Computed properties of BeHg2SiC2 (P-6m2)

BeHg2SiC2 was derived from BeAg2SiC2 (P-6m2; itself made from LiBC by substitution) by replacing Ag by Hg.

Method
We optimised the atoms and lattice with plane-wave rev-vdW-DF2 in VASP, keeping the symmetry.

Computing times, on virtual CPUs of a shared server
Method | k-points | One run
rev-vdW-DF2 (VASP) | 15×15×4 | not given
r2SCAN (Quantum ESPRESSO) | 15×15×4 | 3.3 min on 8 CPUs
One run is the wall time to compute the 6-atom cell from scratch, at fixed geometry with those k-points, plus any analysis of its bands, orbitals and charges, which differs between methods.

The cell's proportions changed by 25% as it relaxed. A machine-learned potential finds that this structure, once disturbed, distorts and gains at least 56 meV per atom. The density of states is a broadened average over interpolated bands, and can be 20% or more from the value at the Fermi level itself. The formation energy's elemental references include diamond-cubic C.

Structure
{"space_group": "P-6m2 (No. 187)", "abc_angstrom": [3.097, 3.097, 11.55], "angles": [90, 90, 120], "sites": [["Be", "1d", 0.3333, 0.6667, 0.5], ["C", "1b", 0, 0, 0.5], ["C", "1c", 0.3333, 0.6667, 0], ["Si", "1a", 0, 0, 0], ["Hg", "2i", 0.6667, 0.3333, 0.2985]]}

Properties
Method | Formation energy (eV/atom) | Volume per atom (Å³) | Density of states at E_F (states/eV per atom)
rev-vdW-DF2 | 0.608 | 15.99 | 0.36

It has no band gap in rev-vdW-DF2, and the states at the Fermi level are mainly C p and Hg s.

Stability
In rev-vdW-DF2 it is unstable against its elements.